Relaxed structures: GeGaBiSe

Superlattices of GeGaBiSe and GeInBiSe were built with (0001) interfaces. Each has n planes of Ga and then n of In, and n was varied. Indices refer to the conventional cell of the ordered crystal (P3m1). Each stands free: its atoms and lattice relaxed, so the two kinds of layer share one in-plane lattice. The two pure crystals are given unstrained, in the same structure.

Ge2InGaBi2Se2 (P3m1), 1 + 1 superlattice, relaxed in rev-vdW-DF2 (Quantum ESPRESSO):
{"group": "P3m1", "cell": {"a": 4.182, "c": 15.515}, "sites": [["Bi", "1c", "2/3", "1/3", 0.2294], ["Bi", "1c", "2/3", "1/3", 0.7446], ["Ga", "1a", 0, 0, 0.9894], ["Ge", "1a", 0, 0, 0.1468], ["Ge", "1a", 0, 0, 0.6615], ["In", "1a", 0, 0, 0.4924], ["Se", "1b", "1/3", "2/3", 0.4131], ["Se", "1b", "1/3", "2/3", 0.9262]]}

Ge2InGaBi2Se2 (P3m1), 1 + 1 superlattice, relaxed in r2SCAN+D3(BJ) (VASP):
{"group": "P3m1", "cell": {"a": 4.11, "c": 15.961}, "sites": [["Bi", "1c", "2/3", "1/3", 0.2254], ["Bi", "1c", "2/3", "1/3", 0.739], ["Ga", "1a", 0, 0, 0.9932], ["Ge", "1a", 0, 0, 0.1443], ["Ge", "1a", 0, 0, 0.6572], ["In", "1a", 0, 0, 0.4946], ["Se", "1b", "1/3", "2/3", 0.4179], ["Se", "1b", "1/3", "2/3", 0.9321]]}

Ge2InGaBi2Se2 (P3m1), 2 + 2 superlattice, relaxed in HSE06+D3 (VASP):
{"group": "P3m1", "cell": {"a": 4.103, "c": 32.761}, "sites": [["Bi", "1c", "2/3", "1/3", 0.1078], ["Bi", "1c", "2/3", "1/3", 0.3641], ["Bi", "1c", "2/3", "1/3", 0.6208], ["Bi", "1c", "2/3", "1/3", 0.8646], ["Ga", "1a", 0, 0, 0.7509], ["Ga", "1a", 0, 0, 0.9941], ["Ge", "1a", 0, 0, 0.0682], ["Ge", "1a", 0, 0, 0.3241], ["Ge", "1a", 0, 0, 0.5809], ["Ge", "1a", 0, 0, 0.825], ["In", "1a", 0, 0, 0.2446], ["In", "1a", 0, 0, 0.5014], ["Se", "1b", "1/3", "2/3", 0.2076], ["Se", "1b", "1/3", "2/3", 0.4643], ["Se", "1b", "1/3", "2/3", 0.721], ["Se", "1b", "1/3", "2/3", 0.9642]]}

Ge2InGaBi2Se2 (P3m1), 2 + 2 superlattice, relaxed in rev-vdW-DF2 (Quantum ESPRESSO):
{"group": "P3m1", "cell": {"a": 4.182, "c": 31.046}, "sites": [["Bi", "1c", "2/3", "1/3", 0.111], ["Bi", "1c", "2/3", "1/3", 0.3688], ["Bi", "1c", "2/3", "1/3", 0.6259], ["Bi", "1c", "2/3", "1/3", 0.8683], ["Ga", "1a", 0, 0, 0.7484], ["Ga", "1a", 0, 0, 0.991], ["Ge", "1a", 0, 0, 0.0697], ["Ge", "1a", 0, 0, 0.3272], ["Ge", "1a", 0, 0, 0.5844], ["Ge", "1a", 0, 0, 0.827], ["In", "1a", 0, 0, 0.2426], ["In", "1a", 0, 0, 0.4999], ["Se", "1b", "1/3", "2/3", 0.203], ["Se", "1b", "1/3", "2/3", 0.4603], ["Se", "1b", "1/3", "2/3", 0.7168], ["Se", "1b", "1/3", "2/3", 0.9594]]}

Ge2InGaBi2Se2 (P3m1), 2 + 2 superlattice, relaxed in r2SCAN+D3(BJ) (VASP):
{"group": "P3m1", "cell": {"a": 4.111, "c": 31.894}, "sites": [["Bi", "1c", "2/3", "1/3", 0.1091], ["Bi", "1c", "2/3", "1/3", 0.366], ["Bi", "1c", "2/3", "1/3", 0.6234], ["Bi", "1c", "2/3", "1/3", 0.8661], ["Ga", "1a", 0, 0, 0.7499], ["Ga", "1a", 0, 0, 0.9929], ["Ge", "1a", 0, 0, 0.0685], ["Ge", "1a", 0, 0, 0.325], ["Ge", "1a", 0, 0, 0.5825], ["Ge", "1a", 0, 0, 0.8256], ["In", "1a", 0, 0, 0.2437], ["In", "1a", 0, 0, 0.5011], ["Se", "1b", "1/3", "2/3", 0.2053], ["Se", "1b", "1/3", "2/3", 0.4628], ["Se", "1b", "1/3", "2/3", 0.7194], ["Se", "1b", "1/3", "2/3", 0.9623]]}

GeInBiSe (P3m1), relaxed in rev-vdW-DF2 (Quantum ESPRESSO):
{"group": "P3m1", "cell": {"a": 4.236, "c": 7.877}, "sites": [["Bi", "1c", "2/3", "1/3", 0.4764], ["Ge", "1a", 0, 0, 0.3155], ["In", "1a", 0, 0, 0.982], ["Se", "1b", "1/3", "2/3", 0.8297]]}

GeInBiSe (P3m1), relaxed in r2SCAN+D3(BJ) (VASP):
{"group": "P3m1", "cell": {"a": 4.171, "c": 8.071}, "sites": [["Bi", "1c", "2/3", "1/3", 0.4675], ["Ge", "1a", 0, 0, 0.3091], ["In", "1a", 0, 0, 0.9871], ["Se", "1b", "1/3", "2/3", 0.8399]]}
